Relaxed structures from a DFT study of Mg on Si's site in SiO2 (P3221)

They can include metastable forms and reference structures, such as a clean host or a free molecule. Learned potentials proposed many of the starting structures, and made any amorphous part.

A periodic cell (1 Mg, 48 O and 23 Si atoms, charge +4), relaxed in HSE06:
72
Lattice="-4.9196 -8.521 0 -9.8392 0 0 0 0 -10.8317" pbc="T T T"
Si -8.612 -6.338 -10.66
O -9.634 -2.159 -10.39
O -12.147 -5.818 -10.311
O -7.146 -2.962 -10.169
Si -8.668 -3.356 -9.97
O -7.25 -6.035 -9.9
O -4.89 -1.684 -9.909
O -4.698 -6.686 -9.759
O -2.331 -2.562 -9.805
O -9.774 -6.808 -9.614
Si -11.249 -6.31 -9.117
Si -3.688 -2.319 -9.021
Si -6.043 -6.523 -8.923
O -11.738 -7.815 -8.485
O -9.011 -3.945 -8.541
O -6.447 -7.967 -8.321
O -4.139 -3.654 -8.284
O -11.124 -5.326 -7.874
O -3.517 -1.11 -7.88
O -5.873 -5.511 -7.684
Mg -10.058 -8.511 -7.639
O -12.675 -7.78 -7.305
Si -10.015 -4.276 -7.312
Si -2.453 -0.039 -7.181
Si -5.06 -4.259 -7.107
O -7.735 -0.452 -6.839
O -8.546 -7.497 -6.668
O -10.784 -2.99 -6.741
O -6.095 -3.13 -6.571
O -9.144 -4.962 -6.156
O -6.422 -0.566 -6.127
O -4.08 -4.619 -5.866
O -1.658 -0.62 -5.945
Si -8.639 -6.314 -5.477
Si -10.94 -2.051 -5.441
Si -6.126 -2.07 -5.373
O -7.193 -6.091 -4.835
O -4.653 -1.752 -4.809
O -9.553 -1.857 -4.693
O -9.705 -6.864 -4.414
Si -3.722 -5.202 -4.437
O -2.192 -2.635 -4.39
O -12.051 -5.669 -4.293
O -7.11 -2.464 -4.202
O -4.713 -6.364 -3.976
Si -3.579 -2.232 -3.715
Si -10.977 -6.578 -3.473
Si -6.276 -6.377 -3.544
Si -8.561 -2.282 -3.513
O -4.116 -3.859 -3.286
O -11.571 -7.975 -2.969
O -6.684 -7.772 -2.887
O -8.988 -3.685 -2.816
O -6.354 -5.133 -2.482
O -3.49 -1.195 -2.5
O -8.535 -1.172 -2.362
O -10.557 -5.71 -2.168
Si -5.186 -4.188 -1.934
Si -12.53 -8.516 -1.78
Si -7.568 -8.511 -1.778
Si -9.995 -4.293 -1.742
O -5.663 -2.747 -1.466
O -11.142 -3.266 -1.296
O -13.45 -7.314 -1.247
O -8.496 -7.38 -1.034
O -4.297 -4.84 -0.794
O -1.703 -0.669 -0.669
O -6.735 -0.564 -0.535
O -9.068 -4.693 -0.288
Si -3.751 -6.196 -0.119
Si -1.308 -2.122 -0.134
Si -6.112 -1.975 -0.11

A periodic cell (1 Mg, 48 O and 23 Si atoms, charge -1, net moment 1 μB), relaxed in HSE06:
72
Lattice="-4.9196 -8.521 0 -9.8392 0 0 0 0 -10.8317" pbc="T T T"
Si -13.43 -6.262 -10.813
Si -8.467 -6.239 -10.823
Si -6.127 -2.004 -10.779
O -9.523 -1.95 -10.311
O -11.944 -6.066 -10.217
O -7.022 -5.973 -10.162
O -4.667 -1.734 -10.151
O -2.201 -2.537 -9.752
O -9.468 -6.737 -9.669
O -7.121 -2.564 -9.653
O -4.578 -6.684 -9.618
Si -10.948 -6.602 -9.052
Si -6.025 -6.427 -8.962
Si -8.624 -2.422 -9.031
Si -3.614 -2.236 -9.042
O -11.455 -8.057 -8.562
O -9.129 -3.905 -8.556
O -6.539 -7.817 -8.345
O -4.105 -3.592 -8.336
O -3.467 -1.09 -7.927
O -10.946 -5.57 -7.811
O -5.996 -5.285 -7.823
O -8.786 -1.458 -7.824
Si -9.99 -4.38 -7.278
Si -5.072 -4.137 -7.158
Mg -7.849 -0.001 -7.208
Si -2.525 0.001 -7.221
O -13.708 -7.049 -6.636
O -10.914 -3.231 -6.62
O -6.03 -2.948 -6.632
O -8.388 -7.428 -6.519
O -9.028 -4.929 -6.1
O -1.621 -0.702 -6.095
O -4.212 -4.611 -5.879
O -6.534 -0.459 -5.874
Si -10.945 -2.092 -5.477
Si -8.534 -6.287 -5.399
Si -3.707 -6.099 -5.419
Si -6.031 -1.907 -5.393
O -12.042 -5.962 -4.793
O -9.495 -1.839 -4.826
O -4.547 -1.785 -4.774
O -7.12 -5.988 -4.691
O -9.586 -6.79 -4.29
O -2.101 -2.547 -4.278
O -7.019 -2.464 -4.225
O -4.603 -6.577 -4.139
Si -11.048 -6.52 -3.667
Si -6.075 -6.444 -3.55
Si -8.504 -2.262 -3.633
Si -3.548 -2.281 -3.621
O -11.561 -7.875 -2.957
O -9.009 -3.641 -2.972
O -6.536 -7.862 -2.94
O -4.099 -3.623 -2.921
O -10.896 -5.419 -2.496
O -8.5 -1.118 -2.492
O -3.467 -1.131 -2.484
O -6.051 -5.34 -2.371
Si -9.968 -4.286 -1.846
Si -5.046 -4.235 -1.768
Si -7.564 -0.001 -1.806
Si -2.547 0 -1.806
O -10.975 -3.183 -1.243
O -13.422 -7.404 -1.122
O -8.386 -7.389 -1.127
O -5.974 -3.101 -1.121
O -9.025 -4.899 -0.688
O -1.62 -0.66 -0.669
O -4.092 -4.88 -0.637
O -6.646 -0.646 -0.647
Si -10.998 -2.08 -0.063

A periodic cell (1 Mg, 48 O and 23 Si atoms, charge +1, net moment 3 μB), relaxed in HSE06:
72
Lattice="-4.9196 -8.521 0 -9.8392 0 0 0 0 -10.8317" pbc="T T T"
Si -13.433 -6.259 -10.81
O -9.539 -1.895 -10.287
O -11.937 -6.067 -10.236
O -7.002 -5.982 -10.186
O -4.654 -1.703 -10.17
O -9.446 -6.701 -9.662
O -7.087 -2.582 -9.686
O -2.189 -2.525 -9.731
O -4.544 -6.7 -9.573
Si -8.595 -2.545 -9.18
Si -10.933 -6.577 -9.079
Si -3.617 -2.218 -9.05
Si -6.031 -6.453 -8.986
O -11.47 -8.015 -8.561
O -9.071 -3.885 -8.462
O -4.142 -3.585 -8.381
O -6.521 -7.844 -8.345
O -8.852 -1.422 -7.969
O -3.483 -1.102 -7.905
O -10.969 -5.542 -7.828
O -5.992 -5.325 -7.822
Si -7.462 -8.518 -7.221
Si -10.022 -4.385 -7.227
Si -5.1 -4.132 -7.217
Mg -7.756 -0.003 -7.218
O -10.912 -3.189 -6.626
O -6.047 -2.974 -6.614
O -8.402 -7.413 -6.539
O -13.775 -7.099 -6.481
O -9.068 -4.931 -6.058
O -1.604 -0.672 -6.096
O -4.154 -4.633 -5.979
O -6.545 -0.504 -5.873
Si -10.951 -2.065 -5.459
Si -8.541 -6.298 -5.392
Si -6.01 -1.947 -5.358
Si -3.679 -5.977 -5.267
O -9.463 -1.82 -4.872
O -12.011 -5.944 -4.758
O -4.526 -1.821 -4.773
O -7.114 -5.99 -4.708
O -9.578 -6.819 -4.275
O -2.08 -2.539 -4.258
O -4.627 -6.634 -4.167
O -7.019 -2.455 -4.207
Si -11.01 -6.534 -3.61
Si -8.517 -2.262 -3.632
Si -3.532 -2.296 -3.598
Si -6.122 -6.471 -3.543
O -11.597 -7.882 -2.967
O -6.568 -7.89 -2.956
O -9.033 -3.647 -2.999
O -4.068 -3.674 -2.947
O -3.489 -1.159 -2.453
O -8.533 -1.126 -2.487
O -10.882 -5.436 -2.445
O -6.017 -5.361 -2.39
Si -9.954 -4.278 -1.835
Si -5.029 -4.245 -1.776
Si -7.601 -0.001 -1.805
Si -2.583 -0.001 -1.804
O -8.413 -7.368 -1.152
O -10.943 -3.161 -1.223
O -5.957 -3.084 -1.169
O -13.45 -7.393 -1.126
O -8.995 -4.853 -0.665
O -1.643 -0.629 -0.655
O -4.112 -4.874 -0.61
O -6.68 -0.642 -0.644
Si -1.198 -2.05 -0.07
Si -8.457 -6.228 -0.01
Si -6.087 -1.989 -0.003

A periodic cell (1 Mg, 48 O and 23 Si atoms, charge -2), relaxed in DD-RSH-CAM:
72
Lattice="-4.9196 -8.521 0 -9.8392 0 0 0 0 -10.8317" pbc="T T T"
Si -13.417 -6.262 -10.817
Si -8.483 -6.269 -10.812
Si -6.149 -2.016 -10.765
O -11.979 -5.964 -10.228
O -9.594 -1.95 -10.224
O -7.081 -5.987 -10.102
O -4.727 -1.745 -10.101
O -2.277 -2.513 -9.805
O -9.541 -6.7 -9.736
O -4.629 -6.632 -9.683
O -7.188 -2.534 -9.693
Si -11.018 -6.626 -9.092
Si -6.022 -6.388 -8.962
Si -8.637 -2.378 -8.989
Si -3.636 -2.195 -9.038
O -11.516 -8.011 -8.669
O -9.119 -3.85 -8.516
O -6.505 -7.742 -8.284
O -4.097 -3.501 -8.266
O -3.396 -1.027 -7.995
O -10.927 -5.543 -7.89
O -5.942 -5.228 -7.873
O -8.738 -1.417 -7.802
Si -9.983 -4.414 -7.303
Mg -7.678 0 -7.221
Si -2.47 0.001 -7.222
Si -5.063 -4.106 -7.139
O -13.658 -7.102 -6.643
O -10.862 -3.291 -6.571
O -6.007 -2.977 -6.553
O -8.314 -7.49 -6.45
O -9.02 -5.019 -6.173
O -1.589 -0.779 -6.158
O -4.202 -4.671 -5.925
O -6.597 -0.509 -5.772
Si -3.719 -6.143 -5.454
Si -10.942 -2.132 -5.48
Si -8.556 -6.326 -5.405
Si -6.098 -1.894 -5.351
O -12.108 -5.991 -4.751
O -9.549 -1.889 -4.76
O -4.622 -1.822 -4.707
O -7.197 -6.009 -4.637
O -9.646 -6.778 -4.342
O -2.162 -2.535 -4.34
O -4.675 -6.574 -4.22
O -7.059 -2.556 -4.215
Si -11.069 -6.506 -3.678
Si -6.091 -6.408 -3.563
Si -8.497 -2.258 -3.625
Si -3.563 -2.252 -3.631
O -11.54 -7.801 -2.883
O -6.506 -7.783 -2.874
O -9.006 -3.578 -2.893
O -4.071 -3.543 -2.85
O -10.858 -5.367 -2.574
O -3.396 -1.076 -2.555
O -8.456 -1.071 -2.55
O -6.011 -5.272 -2.448
Si -9.947 -4.301 -1.839
Si -5.027 -4.219 -1.773
Si -7.541 0 -1.805
Si -2.501 0 -1.805
O -10.931 -3.247 -1.165
O -13.374 -7.447 -1.063
O -8.315 -7.443 -1.058
O -5.937 -3.152 -1.04
O -8.994 -4.978 -0.76
O -4.09 -4.943 -0.716
O -6.625 -0.721 -0.725
O -1.59 -0.738 -0.735
Si -11.012 -2.114 -0.047

A periodic cell (1 Mg, 48 O and 23 Si atoms, charge -1, net moment 1 μB), relaxed in DD-RSH-CAM:
72
Lattice="-4.9196 -8.521 0 -9.8392 0 0 0 0 -10.8317" pbc="T T T"
Si -6.134 -2.036 -10.79
O -9.583 -1.999 -10.28
O -12.046 -6.093 -10.171
O -7.105 -5.965 -10.087
O -4.727 -1.748 -10.097
O -2.266 -2.53 -9.809
O -9.545 -6.711 -9.746
O -4.673 -6.667 -9.694
O -7.171 -2.551 -9.711
Si -10.962 -6.484 -9.097
Si -8.631 -2.394 -9.042
Si -3.625 -2.21 -9.043
Si -6.05 -6.388 -8.949
O -11.473 -7.974 -8.564
O -9.101 -3.846 -8.501
O -6.535 -7.74 -8.278
O -4.08 -3.521 -8.275
O -3.412 -1.035 -7.997
O -10.898 -5.509 -7.859
O -5.938 -5.231 -7.864
O -8.742 -1.372 -7.904
Si -9.944 -4.362 -7.256
Si -7.417 -8.52 -7.216
Si -5.054 -4.106 -7.141
Mg -7.824 -0.051 -7.059
O -13.647 -7.037 -6.664
O -10.848 -3.254 -6.559
O -5.997 -2.965 -6.575
O -8.358 -7.482 -6.47
O -9.009 -5.006 -6.141
O -1.605 -0.759 -6.145
O -4.201 -4.64 -5.904
O -6.513 -0.496 -5.847
Si -10.946 -2.102 -5.457
Si -8.554 -6.333 -5.391
Si -3.717 -6.108 -5.439
Si -6.061 -1.888 -5.37
O -12.099 -5.992 -4.751
O -9.534 -1.851 -4.77
O -4.598 -1.818 -4.709
O -7.185 -6.031 -4.643
O -9.645 -6.785 -4.332
O -2.143 -2.525 -4.313
O -4.667 -6.588 -4.224
O -7.055 -2.514 -4.247
Si -11.068 -6.514 -3.671
Si -6.086 -6.431 -3.564
Si -8.491 -2.258 -3.634
Si -3.555 -2.258 -3.619
O -11.544 -7.816 -2.885
O -6.508 -7.807 -2.882
O -9.002 -3.591 -2.923
O -4.06 -3.571 -2.871
O -10.863 -5.381 -2.563
O -8.447 -1.101 -2.53
O -3.411 -1.094 -2.527
O -6 -5.303 -2.437
Si -9.955 -4.293 -1.863
Si -5.015 -4.234 -1.79
Si -7.539 -0.016 -1.807
Si -2.506 -0.008 -1.806
O -10.954 -3.242 -1.204
O -13.395 -7.465 -1.081
O -8.316 -7.434 -1.067
O -5.923 -3.15 -1.075
O -9.028 -4.963 -0.746
O -4.08 -4.944 -0.708
O -6.632 -0.704 -0.686
O -1.598 -0.727 -0.719
Si -11.02 -2.12 -0.073
Si -8.473 -6.255 -0.007
Si -3.647 -6.297 -0.006

A periodic cell (1 Mg, 48 O and 23 Si atoms, charge +2), relaxed in DD-RSH-CAM:
72
Lattice="-4.9196 -8.521 0 -9.8392 0 0 0 0 -10.8317" pbc="T T T"
Si -8.736 -6.614 -10.693
Si -10.815 -2 -10.648
O -4.601 -1.81 -10.212
O -12.207 -5.818 -9.991
O -4.74 -6.812 -9.827
O -7.417 -6.292 -9.839
O -7.037 -2.554 -9.717
O -9.944 -6.921 -9.632
O -2.122 -2.42 -9.637
O -9.515 -1.558 -9.623
Si -6.093 -6.403 -9.031
Si -3.554 -2.056 -9.038
Si -11.227 -6.338 -8.862
Si -8.334 -2.441 -8.865
Mg -14.076 -8.362 -8.326
O -8.933 -3.794 -8.346
O -5.776 -5.145 -8.157
O -6.146 -7.727 -8.076
O -4.073 -3.213 -8.098
O -3.345 -0.746 -8.149
O -12.255 -7.446 -8.049
O -10.875 -5.316 -7.727
O -8.089 -1.457 -7.523
Si -7.373 -8.39 -7.187
Si -4.916 -4.199 -7.202
Si -9.862 -4.253 -7.113
O -13.056 -7.383 -6.871
O -6.825 -1.218 -6.941
O -8.319 -7.291 -6.564
O -10.66 -3.018 -6.534
O -3.887 -4.993 -6.295
O -5.974 -3.515 -6.25
O -1.59 -0.63 -6.103
O -8.967 -4.881 -5.975
Si -13.256 -6.291 -5.552
Si -6.388 -2.144 -5.586
Si -8.438 -6.246 -5.352
Si -1.337 -2.04 -5.385
O -11.899 -6.107 -4.78
O -6.984 -6.092 -4.754
O -2.729 -2.516 -4.806
O -5.138 -1.571 -4.746
O -4.552 -6.878 -4.581
O -7.631 -2.316 -4.648
O -9.456 -6.714 -4.223
O -10.12 -1.871 -4.219
Si -3.899 -2.091 -3.816
Si -5.903 -6.584 -3.701
Si -10.884 -6.424 -3.574
Si -8.728 -2.179 -3.51
O -4.266 -3.417 -3.023
O -6.443 -7.824 -2.855
O -11.355 -7.739 -2.815
O -8.82 -3.549 -2.692
O -3.386 -1.042 -2.724
O -5.73 -5.431 -2.624
O -10.831 -5.175 -2.566
O -8.354 -0.982 -2.53
Si -5.031 -4.217 -1.896
Si -12.322 -8.471 -1.792
Si -2.455 -0.101 -1.824
Si -9.787 -4.326 -1.69
O -13.208 -7.357 -1.068
O -6.007 -3.206 -1.143
O -8.371 -7.775 -0.887
O -1.451 -0.823 -0.772
O -9.032 -5.319 -0.713
O -4.118 -4.856 -0.738
O -10.423 -3.24 -0.703
O -6.569 -0.707 -0.659
Si -3.635 -6.187 -0.046
Si -6.026 -2.063 -0.04

A periodic cell (1 Mg, 48 O and 23 Si atoms, charge +4), relaxed in DD-RSH-CAM:
72
Lattice="-4.9196 -8.521 0 -9.8392 0 0 0 0 -10.8317" pbc="T T T"
Si -8.634 -6.334 -10.666
O -9.666 -2.217 -10.435
O -7.183 -2.957 -10.251
O -12.253 -5.866 -10.183
Si -8.675 -3.366 -10.003
O -4.833 -6.665 -9.874
O -4.905 -1.774 -9.904
O -7.335 -6.002 -9.842
O -2.346 -2.526 -9.805
O -9.828 -6.772 -9.687
Si -11.242 -6.307 -9.09
Si -3.683 -2.285 -9.014
Si -6.082 -6.46 -8.942
O -9 -3.897 -8.564
O -11.625 -7.788 -8.369
O -6.463 -7.863 -8.285
O -4.07 -3.563 -8.183
O -11.054 -5.294 -7.904
O -3.509 -1.032 -7.943
O -5.804 -5.434 -7.762
Mg -10.023 -8.511 -7.486
O -12.597 -7.825 -7.351
Si -9.949 -4.278 -7.329
Si -2.44 -0.021 -7.204
Si -5.008 -4.242 -7.092
O -7.646 -0.547 -6.93
O -10.688 -3.044 -6.669
O -8.519 -7.537 -6.602
O -6.054 -3.168 -6.523
O -9.059 -5.014 -6.243
O -6.46 -0.635 -6.171
O -1.64 -0.68 -6.041
O -4.07 -4.665 -5.862
Si -8.644 -6.325 -5.472
Si -10.975 -2.072 -5.444
Si -6.185 -2.103 -5.369
O -7.247 -6.127 -4.765
O -4.774 -1.743 -4.734
O -9.701 -1.835 -4.558
O -9.793 -6.798 -4.486
O -2.316 -2.611 -4.497
Si -3.748 -5.188 -4.418
O -7.247 -2.471 -4.291
O -12.102 -5.621 -4.186
O -4.753 -6.328 -3.986
Si -3.634 -2.213 -3.731
Si -10.989 -6.531 -3.467
Si -6.285 -6.353 -3.517
Si -8.613 -2.251 -3.492
O -4.136 -3.836 -3.311
O -11.548 -7.915 -2.945
O -6.668 -7.717 -2.82
O -9.009 -3.616 -2.747
O -3.461 -1.156 -2.562
O -6.336 -5.099 -2.497
O -8.45 -1.145 -2.38
O -10.472 -5.702 -2.192
Si -5.143 -4.203 -1.955
Si -7.554 -8.516 -1.779
Si -7.538 0 -1.774
Si -9.986 -4.291 -1.717
O -5.587 -2.794 -1.437
O -11.169 -3.341 -1.254
O -13.37 -7.373 -1.178
O -8.443 -7.405 -0.985
O -4.234 -4.92 -0.9
O -1.714 -0.749 -0.728
O -6.651 -0.612 -0.586
O -9.067 -4.701 -0.295
Si -3.77 -6.232 -0.123
Si -1.331 -2.166 -0.146
Si -6.09 -2.017 -0.125

A periodic cell (48 O and 24 Si atoms), relaxed in HSE06:
72
Lattice="-4.9196 -8.521 0 -9.8392 0 0 0 0 -10.8317" pbc="T T T"
Si -8.574 -6.301 -10.818
Si -3.654 -6.277 -10.821
Si -6.102 -2.024 -10.824
Si -1.176 -2.018 -10.812
O -7.126 -6.058 -10.163
O -12.042 -6.021 -10.173
O -9.557 -1.776 -10.18
O -4.639 -1.803 -10.195
O -9.588 -6.812 -9.674
O -4.655 -6.773 -9.659
O -7.099 -2.509 -9.653
O -2.175 -2.486 -9.636
Si -11.036 -6.519 -9.017
Si -6.107 -6.534 -9.008
Si -8.557 -2.27 -9.016
Si -3.641 -2.264 -9.014
O -11.565 -7.886 -8.358
O -9.072 -3.643 -8.359
O -4.149 -3.64 -8.357
O -6.606 -7.908 -8.338
O -10.945 -5.391 -7.87
O -6.032 -5.395 -7.869
O -8.491 -1.149 -7.86
O -3.595 -1.127 -7.87
Si -10.018 -4.257 -7.208
Si -5.089 -4.272 -7.209
Si -7.564 -0.012 -7.204
Si -2.655 -0.003 -7.205
O -8.516 -7.377 -6.578
O -10.961 -3.122 -6.568
O -6.021 -3.137 -6.555
O -13.428 -7.418 -6.536
O -4.156 -4.911 -6.058
O -6.618 -0.641 -6.061
O -9.099 -4.883 -6.038
O -1.75 -0.637 -6.03
Si -8.576 -6.269 -5.408
Si -3.652 -6.284 -5.393
Si -6.117 -2.018 -5.4
Si -1.215 -2.018 -5.397
O -12.036 -6.044 -4.751
O -7.115 -6.044 -4.773
O -9.611 -1.774 -4.735
O -4.682 -1.759 -4.724
O -7.145 -2.521 -4.268
O -2.222 -2.536 -4.251
O -9.574 -6.768 -4.243
O -4.662 -6.771 -4.232
Si -11.026 -6.533 -3.593
Si -6.123 -6.54 -3.602
Si -8.586 -2.268 -3.595
Si -3.666 -2.285 -3.589
O -6.643 -7.923 -2.966
O -4.192 -3.668 -2.959
O -11.534 -7.914 -2.944
O -9.092 -3.641 -2.928
O -10.958 -5.41 -2.441
O -6.064 -5.422 -2.439
O -3.573 -1.178 -2.421
O -8.488 -1.144 -2.443
Si -10.022 -4.283 -1.779
Si -5.123 -4.286 -1.798
Si -7.55 -0.014 -1.789
Si -2.636 -0.03 -1.795
O -6.056 -3.143 -1.153
O -13.408 -7.401 -1.14
O -8.491 -7.416 -1.147
O -10.964 -3.161 -1.115
O -9.089 -4.92 -0.63
O -4.185 -4.906 -0.642
O -6.618 -0.64 -0.632
O -1.685 -0.644 -0.647

A periodic cell (48 O and 24 Si atoms), relaxed in DD-RSH-CAM:
72
Lattice="-4.9196 -8.521 0 -9.8392 0 0 0 0 -10.8317" pbc="T T T"
Si -8.595 -6.336 -10.824
Si -3.676 -6.319 -10.818
Si -6.117 -2.064 -10.829
Si -1.189 -2.041 -10.808
O -4.699 -1.831 -10.151
O -12.115 -6.05 -10.114
O -7.196 -6.092 -10.11
O -9.616 -1.777 -10.126
O -9.66 -6.784 -9.73
O -4.726 -6.78 -9.715
O -7.162 -2.499 -9.709
O -2.235 -2.469 -9.687
Si -11.052 -6.49 -9.013
Si -6.124 -6.509 -9.009
Si -8.568 -2.234 -9.016
Si -3.656 -2.23 -9.015
O -11.528 -7.819 -8.287
O -6.578 -7.838 -8.26
O -9.058 -3.571 -8.306
O -4.12 -3.565 -8.287
O -10.904 -5.334 -7.931
O -5.986 -5.334 -7.945
O -8.437 -1.094 -7.916
O -3.555 -1.057 -7.942
Si -7.555 -8.517 -7.198
Si -9.992 -4.251 -7.211
Si -5.057 -4.272 -7.212
Si -7.521 -0.012 -7.197
O -13.374 -7.471 -6.476
O -8.488 -7.418 -6.525
O -10.919 -3.157 -6.525
O -5.976 -3.194 -6.493
O -4.149 -4.989 -6.116
O -9.091 -4.939 -6.092
O -6.595 -0.708 -6.109
O -1.764 -0.702 -6.067
Si -8.606 -6.289 -5.406
Si -3.677 -6.319 -5.388
Si -6.144 -2.054 -5.395
Si -1.249 -2.048 -5.395
O -12.119 -6.05 -4.68
O -7.19 -6.054 -4.72
O -9.694 -1.779 -4.673
O -4.763 -1.789 -4.66
O -4.742 -6.771 -4.292
O -9.65 -6.743 -4.293
O -7.233 -2.512 -4.332
O -2.302 -2.546 -4.311
Si -11.053 -6.502 -3.586
Si -6.153 -6.525 -3.605
Si -3.693 -2.278 -3.586
Si -8.616 -2.245 -3.595
O -11.519 -7.854 -2.892
O -6.649 -7.876 -2.928
O -9.086 -3.587 -2.883
O -4.183 -3.629 -2.909
O -10.925 -5.368 -2.475
O -6.027 -5.4 -2.482
O -3.528 -1.162 -2.464
O -8.444 -1.105 -2.497
Si -9.991 -4.287 -1.778
Si -5.098 -4.306 -1.795
Si -7.519 -0.025 -1.791
Si -2.615 -0.045 -1.797
O -13.362 -7.462 -1.084
O -8.455 -7.477 -1.094
O -10.908 -3.21 -1.052
O -6.017 -3.208 -1.102
O -9.056 -4.987 -0.696
O -4.173 -4.982 -0.69
O -6.596 -0.716 -0.692
O -1.667 -0.707 -0.701

A periodic cell (1 Mg, 48 O and 23 Si atoms, charge +3, net moment 1 μB), relaxed in HSE06:
72
Lattice="-4.9196 -8.521 0 -9.8392 0 0 0 0 -10.8317" pbc="T T T"
Si -8.583 -6.171 -10.818
O -9.678 -2.027 -10.361
O -12.181 -5.803 -10.198
O -7.21 -5.872 -10.079
O -4.874 -1.762 -10.086
O -7.233 -2.855 -9.952
Si -8.761 -3.251 -9.912
O -4.737 -6.757 -9.788
O -9.721 -6.715 -9.82
O -2.32 -2.377 -9.677
Si -11.164 -6.414 -9.159
Si -6.118 -6.476 -9.041
Si -3.772 -2.252 -9.034
O -11.568 -7.95 -8.613
O -6.698 -7.867 -8.459
O -9.168 -3.916 -8.536
O -4.159 -3.61 -8.304
O -3.732 -1.033 -7.884
O -10.987 -5.589 -7.79
O -5.978 -5.447 -7.819
Mg -10.226 -8.432 -7.251
Si -2.56 -0.028 -7.263
Si -10.028 -4.383 -7.247
Si -5.018 -4.346 -7.16
O -10.914 -3.203 -6.633
O -12.824 -7.482 -6.501
O -8.574 -7.52 -6.544
O -5.946 -3.243 -6.416
O -3.963 -5.048 -6.16
O -1.593 -0.695 -6.207
O -9.031 -4.968 -6.129
O -7.935 -0.255 -6.06
O -6.556 -0.651 -5.94
Si -10.98 -2.073 -5.479
Si -8.504 -6.292 -5.401
Si -13.263 -6.289 -5.319
Si -6.103 -2.161 -5.251
O -6.988 -6.146 -4.936
O -9.551 -1.885 -4.793
O -4.661 -1.683 -4.754
O -11.918 -5.929 -4.531
O -4.545 -6.885 -4.349
O -2.191 -2.427 -4.328
O -9.473 -6.757 -4.206
O -7.145 -2.575 -4.143
Si -5.993 -6.538 -3.715
Si -3.596 -2.155 -3.612
Si -10.888 -6.557 -3.452
Si -8.61 -2.241 -3.549
O -6.534 -7.853 -2.977
O -4.061 -3.568 -3.016
O -11.434 -7.959 -2.898
O -9.124 -3.583 -2.811
O -5.965 -5.313 -2.674
O -8.551 -1.049 -2.481
O -3.554 -1.002 -2.482
O -10.734 -5.552 -2.182
Si -5.093 -4.176 -1.945
Si -12.506 -8.478 -1.796
Si -7.536 -8.381 -1.846
Si -10.128 -4.157 -1.726
O -6.018 -2.975 -1.395
O -13.384 -7.243 -1.259
O -8.415 -7.129 -1.249
O -11.232 -3.121 -1.215
O -4.315 -4.792 -0.679
O -1.768 -0.516 -0.631
O -6.803 -0.62 -0.545
O -9.119 -4.534 -0.328
Si -3.753 -6.168 -0.086
Si -6.214 -2.046 -0.102
Si -1.368 -1.959 -0.071

A periodic cell (1 Mg, 48 O and 23 Si atoms, charge +1, net moment 3 μB), relaxed in HSE06:
72
Lattice="-4.9196 -8.521 0 -9.8392 0 0 0 0 -10.8317" pbc="T T T"
Si -13.414 -6.238 -10.806
O -11.92 -6.004 -10.264
O -9.539 -1.908 -10.301
O -6.998 -5.984 -10.195
O -4.65 -1.686 -10.177
O -9.45 -6.686 -9.658
O -7.082 -2.556 -9.681
O -2.19 -2.515 -9.728
O -4.532 -6.692 -9.575
Si -8.594 -2.533 -9.18
Si -10.96 -6.605 -9.092
Si -3.62 -2.205 -9.055
Si -6.024 -6.458 -9
O -11.471 -8.012 -8.597
O -9.055 -3.876 -8.454
O -6.516 -7.847 -8.352
O -4.16 -3.569 -8.389
O -8.853 -1.427 -7.952
O -3.483 -1.103 -7.897
O -10.987 -5.531 -7.849
O -5.992 -5.333 -7.828
Mg -7.699 -0.005 -7.277
Si -7.454 -8.518 -7.226
Si -10.032 -4.396 -7.246
Si -5.094 -4.15 -7.23
O -10.904 -3.187 -6.632
O -6.048 -2.993 -6.6
O -8.396 -7.423 -6.53
O -13.742 -7.137 -6.479
O -9.084 -4.942 -6.067
O -1.598 -0.674 -6.097
O -4.148 -4.648 -5.994
O -6.563 -0.558 -5.776
Si -10.942 -2.067 -5.469
Si -8.547 -6.299 -5.395
Si -3.675 -5.996 -5.279
Si -5.985 -2.047 -5.303
O -9.453 -1.814 -4.876
O -12.01 -5.957 -4.764
O -4.509 -1.847 -4.761
O -7.126 -5.977 -4.704
O -9.586 -6.833 -4.282
O -2.061 -2.544 -4.256
O -4.636 -6.622 -4.173
O -7.038 -2.466 -4.176
Si -11.013 -6.54 -3.61
Si -8.551 -2.26 -3.609
Si -3.501 -2.307 -3.576
Si -6.126 -6.454 -3.541
O -11.613 -7.895 -2.99
O -6.562 -7.877 -2.954
O -9.063 -3.647 -2.997
O -4.061 -3.677 -2.937
O -3.471 -1.155 -2.453
O -8.549 -1.116 -2.478
O -10.884 -5.451 -2.439
O -6.032 -5.338 -2.394
Si -12.529 -8.507 -1.804
Si -7.493 -8.509 -1.797
Si -9.971 -4.284 -1.822
Si -5.038 -4.234 -1.766
O -8.413 -7.36 -1.154
O -10.969 -3.164 -1.229
O -5.956 -3.059 -1.175
O -13.445 -7.367 -1.134
O -8.996 -4.846 -0.664
O -6.678 -0.624 -0.656
O -1.634 -0.625 -0.653
O -4.135 -4.862 -0.596
Si -1.2 -2.053 -0.071
Si -8.465 -6.225 -0.001
Si -6.088 -1.963 -0.002
